Relaxed structures: In3Ga3Se8

In In3Ga3Se8, one Se atom in 16 (next to 2 Ga and 2 In) was replaced by S or Cl. All runs used one cell of 28 atoms, in which the atoms and the lattice relaxed.

In3Ga3Se8 (R-3m), relaxed in HSE06:
{"group": "R-3m", "cell": {"a": 8.008, "c": 18.873}, "sites": [["Ga", "3a", 0, 0, 0], ["Ga", "6c", 0, 0, 0.383], ["In", "9d", 0, 0.5, 0.5], ["Se", "6c", 0, 0, 0.2485], ["Se", "18h", 0.0167, 0.5084, 0.7488]]}

S substituting for Se (next to 2 Ga and 2 In) in In3Ga3Se8 (R-3m), 1 in 16, relaxed in r2SCAN:
28
Lattice="-7.9646 0 0 3.9823 -6.8984 -0.0024 3.9823 -2.2951 12.5959" pbc="T T T"
Ga -3.982 -2.32 0.937
Se -3.982 -4.718 1.528
Se -6.062 -1.109 1.534
Se -1.902 -1.109 1.534
Se 0 -4.578 1.562
In -1.988 -5.737 3.124
In 1.988 -5.737 3.124
In 0 -2.306 3.145
Se 3.982 -6.898 4.69
Se 0 -6.778 4.753
Se -1.9 -3.503 4.76
Se 1.9 -3.503 4.76
Ga -3.982 -2.287 5.395
Ga 0 -4.581 6.317
Ga 3.982 -6.916 7.199
Se -1.905 -5.696 7.864
Se 1.905 -5.696 7.864
Se 0 -2.418 7.865
Se -3.982 -2.309 7.907
In 0 -6.913 9.466
In -2.013 -3.459 9.49
In 2.013 -3.459 9.49
Se 0 -4.605 11.02
S 3.982 -4.465 11.019
Se 1.913 -8.085 11.056
Se 6.052 -8.085 11.056
Ga 3.982 -6.772 11.61
Ga 3.982 -2.367 12.54

S substituting for Se (next to 2 Ga and 2 In) in In3Ga3Se8 (R-3m), 1 in 16, relaxed in PBEsol:
28
Lattice="-7.9184 0 0 3.9592 -6.8568 -0.0023 3.9592 -2.2814 12.5567" pbc="T T T"
Ga -3.959 -2.306 0.921
Se -3.959 -4.709 1.504
Se -6.041 -1.096 1.519
Se -1.877 -1.096 1.519
Se 0 -4.551 1.563
In -1.978 -5.701 3.112
In 1.978 -5.701 3.112
In 0 -2.292 3.138
Se 3.959 -6.853 4.667
Se 0 -6.723 4.743
Se -1.879 -3.489 4.754
Se 1.879 -3.489 4.754
Ga -3.959 -2.273 5.392
Ga 0 -4.557 6.299
Ga 3.959 -6.873 7.161
Se -1.884 -5.656 7.832
Se 1.884 -5.656 7.832
Se 0 -2.414 7.834
Se -3.959 -2.296 7.89
In 0 -6.874 9.437
In -2.001 -3.436 9.461
In 2.001 -3.436 9.461
Se 1.891 -8.043 11.036
Se 6.027 -8.043 11.036
Se 0 -4.579 10.977
S 3.959 -4.42 10.995
Ga 3.959 -6.727 11.592
Ga 3.959 -2.357 12.499

S substituting for Se (next to 2 Ga and 2 In) in In3Ga3Se8 (R-3m), 1 in 16, relaxed in HSE06:
28
Lattice="-7.9811 0 0 3.9905 -6.9147 -0.0026 3.9905 -2.3001 12.5434" pbc="T T T"
Ga -3.991 -2.327 0.962
Se -3.991 -4.733 1.53
Se -6.074 -1.111 1.541
Se -1.907 -1.111 1.541
Se 0 -4.586 1.558
In -1.989 -5.747 3.107
In 1.989 -5.747 3.107
In 0 -2.315 3.132
Se 3.991 -6.914 4.654
Se 0 -6.777 4.73
Se -1.893 -3.518 4.738
Se 1.893 -3.518 4.738
Ga -3.991 -2.29 5.352
Ga 0 -4.593 6.293
Ga 3.991 -6.932 7.186
Se -1.896 -5.702 7.837
Se 1.896 -5.702 7.837
Se 0 -2.436 7.836
Se -3.991 -2.313 7.888
In 0 -6.927 9.432
In -2.016 -3.466 9.452
In 2.016 -3.466 9.452
Se 1.915 -8.104 11.002
Se 6.066 -8.104 11.002
Se 0 -4.613 10.971
S 3.991 -4.479 10.958
Ga 3.991 -6.791 11.524
Ga 3.991 -2.378 12.484

Cl substituting for Se (next to 2 Ga and 2 In) in In3Ga3Se8 (R-3m), 1 in 16, relaxed in r2SCAN:
28
Lattice="-8.0641 0 0 4.0321 -6.9401 0.0178 4.0321 -2.346 12.6358" pbc="T T T"
Ga -4.032 -6.689 0.118
Ga -4.032 -2.239 0.914
Se -6.184 -1.097 1.505
Se -1.88 -1.097 1.505
Se -4.032 -4.669 1.648
Se 0 -4.659 1.661
In -2.003 -5.822 3.213
In 2.003 -5.822 3.213
In 0 -2.313 3.16
Se 4.032 -6.939 4.746
Se 0 -6.895 4.802
Se -1.931 -3.518 4.764
Se 1.931 -3.518 4.764
Ga -4.032 -2.367 5.372
Ga 0 -4.632 6.316
Ga 4.032 -6.904 7.264
Se 0 -2.368 7.848
Se -1.942 -5.753 7.902
Se 1.942 -5.753 7.902
Se -4.032 -2.369 7.915
In -1.969 -3.446 9.417
In 1.969 -3.446 9.417
In 0 -6.969 9.454
Cl 4.032 -4.793 10.98
Se 0 -4.645 11.024
Se 1.855 -8.224 11.117
Se 6.209 -8.224 11.117
Ga 4.032 -7.131 11.782

Cl substituting for Se (next to 2 Ga and 2 In) in In3Ga3Se8 (R-3m), 1 in 16, relaxed in PBEsol:
28
Lattice="-7.9977 0 0 3.9988 -6.8979 0.0121 3.9988 -2.3214 12.605" pbc="T T T"
Ga -3.999 -6.666 0.107
Ga -3.999 -2.232 0.905
Se -6.133 -1.086 1.496
Se -1.865 -1.086 1.496
Se -3.999 -4.642 1.637
Se 0 -4.62 1.648
In -1.983 -5.783 3.191
In 1.983 -5.783 3.191
In 0 -2.296 3.151
Se 3.999 -6.896 4.713
Se 0 -6.82 4.804
Se -1.897 -3.508 4.759
Se 1.897 -3.508 4.759
Ga -3.999 -2.345 5.396
Ga 0 -4.597 6.296
Ga 3.999 -6.863 7.213
Se 0 -2.378 7.802
Se -1.908 -5.697 7.857
Se 1.908 -5.697 7.857
Se -3.999 -2.352 7.915
In 0 -6.917 9.421
In -1.945 -3.42 9.408
In 1.945 -3.42 9.408
Cl 3.999 -4.75 10.981
Se 0 -4.621 11.003
Se 1.849 -8.156 11.085
Se 6.149 -8.156 11.085
Ga 3.999 -7.064 11.761

Cl substituting for Se (next to 2 Ga and 2 In) in In3Ga3Se8 (R-3m), 1 in 16, relaxed in HSE06 (doubtful: the cells may differ in a second way, such as a distortion that only some of them made, so their differences needn't come from the stated change):
28
Lattice="-8.1285 0 0 4.0643 -7.0058 0.0978 4.0643 -2.5137 12.7233" pbc="T T T"
Ga -4.064 -6.734 0.135
Ga -4.064 -2.2 0.897
Se -6.383 -1.144 1.495
Se -1.745 -1.144 1.495
Se -4.064 -4.79 1.703
Se 0 -4.864 2.035
In -2.08 -5.963 3.347
In 2.08 -5.963 3.347
In 0 -2.435 3.257
Se 0 -7.187 4.751
Se -2.012 -3.6 4.8
Se 2.012 -3.6 4.8
Se 4.064 -7.099 4.903
Ga -4.064 -2.472 5.374
Ga 0 -4.883 6.384
Ga 4.064 -7.044 7.534
Se -4.064 -2.424 7.903
Se 0 -2.438 7.92
Se -1.983 -5.957 8.128
Se 1.983 -5.957 8.128
In -2.021 -3.538 9.392
In 2.021 -3.538 9.392
In 0 -7.187 9.716
Cl 4.064 -4.503 10.836
Se 0 -4.772 11.005
Se 1.805 -8.538 11.25
Se 6.323 -8.538 11.25
Ga 4.064 -7.011 12.008
